Relaxed structures from a DFT study of a vacancy on Ga's site in GaN (P63mc)

They can include metastable forms, forms that only their symmetry keeps from distorting, and reference structures, such as a clean host or a free molecule. Many lattices were held, and may come from another functional.

A supercell with the defect (35 Ga and 36 N atoms, charge -3), relaxed in r2SCAN:
71
Lattice="9.567 0 0 4.7835 8.2853 0 0 0 10.3854" pbc="T T T"
N 3.191 1.84 1.958
N 6.371 1.84 1.958
N 4.781 4.6 1.958
N 7.967 4.604 1.958
N 11.162 4.604 1.958
N 6.377 7.358 1.958
N 9.564 7.362 1.95
N 12.752 7.358 1.958
N 9.564 1.838 2.143
Ga 1.557 0.938 2.557
Ga 4.781 0.923 2.577
Ga 8.004 0.938 2.557
Ga 9.564 3.64 2.558
Ga 3.177 3.675 2.581
Ga 6.384 3.675 2.581
Ga 7.966 6.44 2.577
Ga 11.162 6.44 2.577
Ga 4.781 6.452 2.581
N 4.786 0.919 4.545
N 3.193 3.686 4.545
N 6.379 3.686 4.545
N 4.786 6.444 4.545
N 7.978 6.448 4.545
N 11.161 6.448 4.545
N 1.622 0.909 4.56
N 7.95 0.908 4.56
N 9.57 3.713 4.56
Ga 9.57 1.844 5.146
Ga 3.19 1.838 5.197
Ga 6.382 1.838 5.197
Ga 4.786 4.605 5.193
Ga 7.981 4.607 5.197
Ga 11.158 4.607 5.197
Ga 6.385 7.371 5.197
Ga 9.569 7.367 5.201
Ga 12.754 7.371 5.197
N 3.195 1.847 7.137
N 6.367 1.847 7.137
N 9.564 1.839 7.105
N 4.781 4.601 7.147
N 7.959 4.604 7.137
N 11.17 4.604 7.137
N 6.373 7.351 7.137
N 12.756 7.351 7.137
N 9.564 7.362 7.158
Ga 1.572 0.93 7.842
Ga 4.781 0.929 7.824
Ga 7.99 0.93 7.842
Ga 3.181 3.677 7.798
Ga 6.381 3.677 7.798
Ga 9.564 3.658 7.842
Ga 4.781 6.449 7.798
Ga 7.961 6.437 7.824
Ga 11.168 6.437 7.824
N 1.707 0.86 9.691
N 7.865 0.86 9.691
N 3.198 3.688 9.748
N 6.374 3.688 9.748
N 9.57 3.811 9.691
N 4.786 6.439 9.748
N 4.786 0.941 9.766
N 7.959 6.437 9.766
N 11.18 6.437 9.766
Ga 3.136 1.824 10.366
Ga 6.436 1.824 10.366
Ga 4.786 4.606 10.378
Ga 8.019 4.567 10.366
Ga 11.12 4.567 10.366
Ga 6.369 7.425 10.366
Ga 9.569 7.367 10.356
Ga 12.769 7.425 10.365

A supercell with the defect (95 Ga and 96 N atoms, charge -3), relaxed in r2SCAN:
191
Lattice="12.756 0 0 6.378 11.047 0 0 0 15.5782" pbc="T T T"
Ga 6.379 1.841 0.003
Ga 4.775 4.599 -0.001
Ga 7.983 4.598 0
Ga 6.379 7.377 -0.001
Ga 9.568 7.366 0.003
Ga 15.945 7.366 0.003
N 3.198 1.843 1.96
N 6.377 1.843 1.968
N 9.555 1.843 1.96
N 4.784 4.604 1.963
N 7.971 4.603 1.963
N 11.154 4.61 1.96
N 14.356 4.61 1.96
N 6.377 7.364 1.963
N 9.564 7.363 1.968
N 12.755 7.364 1.958
N 15.946 7.363 1.968
N 7.974 10.117 1.96
N 11.16 10.126 1.957
N 14.349 10.126 1.958
N 17.535 10.116 1.96
N 12.754 1.84 2.168
Ga 1.562 0.939 2.549
Ga 11.191 0.938 2.549
Ga 12.755 3.646 2.549
Ga 4.774 0.925 2.585
Ga 7.979 0.924 2.586
Ga 3.176 3.675 2.584
Ga 6.377 3.682 2.592
Ga 9.578 3.675 2.584
Ga 4.782 6.444 2.592
Ga 7.972 6.444 2.592
Ga 11.161 6.434 2.585
Ga 14.349 6.434 2.585
Ga 6.377 9.22 2.584
Ga 9.558 9.211 2.585
Ga 12.754 9.205 2.581
Ga 15.951 9.211 2.585
N 12.756 9.206 4.55
N 1.625 0.905 4.567
N 4.79 0.92 4.554
N 7.967 0.92 4.554
N 11.132 0.904 4.567
N 3.192 3.685 4.555
N 6.379 3.684 4.556
N 9.565 3.684 4.556
N 12.757 3.717 4.567
N 4.785 6.445 4.556
N 7.972 6.444 4.556
N 11.16 6.451 4.554
N 14.353 6.451 4.554
N 6.378 9.205 4.556
N 9.572 9.202 4.554
N 15.941 9.202 4.554
Ga 12.756 1.842 5.099
Ga 3.188 1.837 5.185
Ga 6.378 1.84 5.187
Ga 9.569 1.837 5.185
Ga 4.781 4.602 5.188
Ga 7.976 4.602 5.188
Ga 11.167 4.605 5.185
Ga 14.346 4.605 5.185
Ga 6.379 7.369 5.188
Ga 9.569 7.367 5.187
Ga 12.756 7.365 5.185
Ga 15.944 7.367 5.187
Ga 7.977 10.132 5.185
Ga 11.161 10.128 5.185
Ga 14.351 10.127 5.185
Ga 17.536 10.131 5.185
N 3.195 1.843 7.149
N 6.377 1.841 7.148
N 9.559 1.843 7.149
N 12.755 1.84 7.107
N 4.786 4.604 7.148
N 7.969 4.604 7.148
N 11.155 4.607 7.148
N 14.355 4.607 7.148
N 6.377 7.361 7.148
N 9.566 7.364 7.148
N 12.755 7.366 7.147
N 15.945 7.364 7.148
N 7.973 10.119 7.148
N 11.163 10.125 7.147
N 14.348 10.125 7.147
N 17.537 10.119 7.148
Ga 1.585 0.925 7.767
Ga 4.782 0.92 7.791
Ga 7.973 0.92 7.791
Ga 11.169 0.925 7.767
Ga 3.189 3.682 7.786
Ga 6.378 3.681 7.792
Ga 9.566 3.682 7.786
Ga 12.755 3.672 7.767
Ga 4.783 6.444 7.791
Ga 7.972 6.444 7.791
Ga 11.161 6.443 7.791
Ga 14.35 6.443 7.791
Ga 6.377 9.205 7.786
Ga 9.566 9.206 7.791
Ga 12.755 9.205 7.795
Ga 15.945 9.206 7.791
N 1.595 0.921 9.722
N 4.787 0.918 9.742
N 7.971 0.918 9.742
N 11.163 0.921 9.722
N 3.194 3.685 9.734
N 6.379 3.682 9.746
N 9.565 3.685 9.734
N 12.757 3.682 9.721
N 4.784 6.445 9.745
N 7.974 6.445 9.745
N 11.163 6.448 9.742
N 14.351 6.448 9.742
N 6.379 9.202 9.734
N 9.571 9.205 9.742
N 15.942 9.205 9.742
N 12.757 9.206 9.75
Ga 3.184 1.841 10.387
Ga 6.379 1.839 10.399
Ga 9.574 1.841 10.387
Ga 12.757 1.842 10.393
Ga 4.782 4.601 10.395
Ga 7.977 4.601 10.395
Ga 11.166 4.598 10.387
Ga 14.348 4.598 10.387
Ga 6.379 7.369 10.395
Ga 9.57 7.366 10.399
Ga 12.757 7.362 10.401
Ga 15.944 7.366 10.399
Ga 7.971 10.132 10.387
Ga 11.16 10.128 10.401
Ga 14.354 10.128 10.401
Ga 17.543 10.132 10.387
N 3.192 1.848 12.319
N 6.377 1.839 12.346
N 9.563 1.847 12.319
N 12.755 1.84 12.318
N 4.786 4.604 12.344
N 7.97 4.604 12.344
N 11.153 4.601 12.32
N 14.358 4.601 12.319
N 6.378 7.361 12.344
N 9.568 7.365 12.346
N 12.755 7.361 12.35
N 15.943 7.365 12.345
N 7.967 10.12 12.319
N 11.158 10.127 12.35
N 14.352 10.127 12.349
N 17.543 10.12 12.319
Ga 1.577 0.93 13.042
Ga 4.766 0.929 13.005
Ga 7.988 0.928 13.005
Ga 11.177 0.929 13.042
Ga 3.179 3.676 12.988
Ga 6.378 3.679 12.992
Ga 9.577 3.675 12.988
Ga 12.756 3.662 13.042
Ga 4.781 6.445 12.992
Ga 7.974 6.445 12.992
Ga 11.162 6.424 13.005
Ga 14.349 6.424 13.005
Ga 6.377 9.218 12.987
Ga 9.55 9.215 13.005
Ga 12.755 9.205 12.999
Ga 15.96 9.215 13.005
N 1.732 0.843 14.884
N 11.028 0.844 14.885
N 4.806 0.933 14.95
N 7.951 0.932 14.95
N 3.2 3.688 14.937
N 6.379 3.689 14.946
N 9.558 3.687 14.937
N 12.757 3.841 14.884
N 4.79 6.442 14.945
N 7.968 6.442 14.946
N 11.142 6.457 14.95
N 14.372 6.458 14.95
N 6.378 9.197 14.937
N 9.568 9.182 14.95
N 12.756 9.206 14.949
N 15.943 9.182 14.95
Ga 3.137 1.828 15.564
Ga 9.62 1.827 15.565
Ga 11.201 4.563 15.565
Ga 14.313 4.564 15.565
Ga 12.756 7.347 15.566
Ga 11.147 10.136 15.566
Ga 14.365 10.135 15.566
Ga 7.958 10.181 15.565
Ga 17.553 10.181 15.564

A supercell with the defect (35 Ga and 36 N atoms, charge -3), relaxed in HSE06 with r2SCAN's correction to the forces for the k-mesh:
71
Lattice="9.5511 0 0 4.7755 8.2715 0 0 0 10.3603" pbc="T T T"
N 9.548 7.35 1.947
N 3.185 1.837 1.955
N 6.36 1.837 1.955
N 4.773 4.593 1.954
N 7.953 4.596 1.955
N 11.143 4.596 1.955
N 6.366 7.345 1.955
N 12.731 7.346 1.955
N 9.548 1.836 2.165
Ga 1.556 0.936 2.554
Ga 4.773 0.921 2.57
Ga 7.99 0.936 2.554
Ga 9.548 3.636 2.554
Ga 3.172 3.669 2.574
Ga 6.374 3.669 2.574
Ga 4.773 6.441 2.573
Ga 7.953 6.429 2.57
Ga 11.144 6.429 2.57
N 4.778 0.918 4.534
N 3.188 3.68 4.535
N 6.368 3.68 4.535
N 4.778 6.433 4.535
N 7.965 6.438 4.534
N 11.143 6.437 4.534
N 1.621 0.906 4.554
N 7.935 0.906 4.554
N 9.554 3.709 4.554
Ga 9.553 1.84 5.129
Ga 3.185 1.835 5.184
Ga 6.371 1.835 5.184
Ga 4.778 4.597 5.18
Ga 7.967 4.6 5.184
Ga 11.14 4.6 5.184
Ga 6.374 7.358 5.184
Ga 9.553 7.355 5.187
Ga 12.733 7.358 5.184
N 3.191 1.845 7.119
N 6.355 1.845 7.119
N 9.548 1.836 7.087
N 4.773 4.593 7.13
N 7.944 4.597 7.119
N 11.153 4.597 7.119
N 6.362 7.337 7.119
N 9.548 7.35 7.141
N 12.735 7.337 7.119
Ga 1.57 0.928 7.82
Ga 4.773 0.927 7.805
Ga 7.976 0.928 7.819
Ga 3.176 3.671 7.778
Ga 6.37 3.671 7.778
Ga 9.549 3.652 7.819
Ga 4.773 6.438 7.778
Ga 7.948 6.426 7.804
Ga 11.149 6.426 7.805
N 1.717 0.85 9.661
N 4.778 0.939 9.743
N 7.84 0.851 9.662
N 3.193 3.682 9.725
N 6.363 3.683 9.725
N 9.553 3.82 9.662
N 4.778 6.427 9.724
N 7.946 6.427 9.743
N 11.161 6.427 9.743
Ga 3.132 1.821 10.339
Ga 6.424 1.821 10.339
Ga 8.005 4.561 10.339
Ga 11.101 4.561 10.339
Ga 6.36 7.411 10.339
Ga 9.553 7.355 10.33
Ga 12.747 7.411 10.338
Ga 4.778 4.597 10.351

A supercell with the defect (35 Ga and 36 N atoms, charge -3), relaxed in PBEsol with r2SCAN's correction to the forces for the k-mesh:
71
Lattice="9.5416 0 0 4.7708 8.2633 0 0 0 10.3637" pbc="T T T"
N 9.538 7.342 1.945
N 3.182 1.834 1.953
N 6.354 1.834 1.953
N 4.768 4.588 1.954
N 7.946 4.591 1.953
N 11.132 4.591 1.953
N 6.359 7.339 1.953
N 12.718 7.338 1.953
N 9.539 1.833 2.132
Ga 1.553 0.936 2.553
Ga 4.768 0.92 2.572
Ga 7.983 0.936 2.553
Ga 9.539 3.63 2.553
Ga 3.169 3.665 2.576
Ga 6.367 3.665 2.576
Ga 4.768 6.435 2.576
Ga 7.944 6.422 2.572
Ga 11.133 6.422 2.572
N 4.774 0.917 4.534
N 3.186 3.676 4.535
N 6.362 3.676 4.535
N 4.774 6.427 4.535
N 7.957 6.431 4.534
N 11.132 6.431 4.534
N 1.619 0.906 4.55
N 7.929 0.906 4.55
N 9.545 3.704 4.55
Ga 9.544 1.839 5.134
Ga 3.182 1.833 5.188
Ga 6.365 1.833 5.187
Ga 4.774 4.593 5.183
Ga 7.959 4.595 5.187
Ga 11.129 4.595 5.187
Ga 9.544 7.348 5.19
Ga 6.368 7.352 5.187
Ga 12.72 7.352 5.187
N 3.186 1.841 7.122
N 6.349 1.841 7.122
N 9.538 1.834 7.088
N 4.768 4.588 7.132
N 7.937 4.591 7.122
N 11.14 4.591 7.122
N 6.356 7.332 7.122
N 9.538 7.342 7.142
N 12.721 7.331 7.122
Ga 1.568 0.928 7.825
Ga 4.768 0.926 7.809
Ga 7.968 0.927 7.825
Ga 9.539 3.648 7.825
Ga 3.172 3.667 7.782
Ga 6.364 3.667 7.782
Ga 4.768 6.431 7.782
Ga 7.94 6.42 7.809
Ga 11.137 6.42 7.809
N 1.696 0.862 9.672
N 4.774 0.94 9.747
N 7.852 0.862 9.672
N 3.19 3.679 9.728
N 6.358 3.679 9.728
N 9.545 3.794 9.672
N 4.773 6.422 9.727
N 7.937 6.42 9.747
N 11.151 6.42 9.747
Ga 3.127 1.82 10.344
Ga 6.42 1.819 10.344
Ga 7.999 4.554 10.344
Ga 11.09 4.554 10.344
Ga 9.544 7.348 10.335
Ga 6.352 7.407 10.344
Ga 12.736 7.406 10.344
Ga 4.774 4.593 10.356
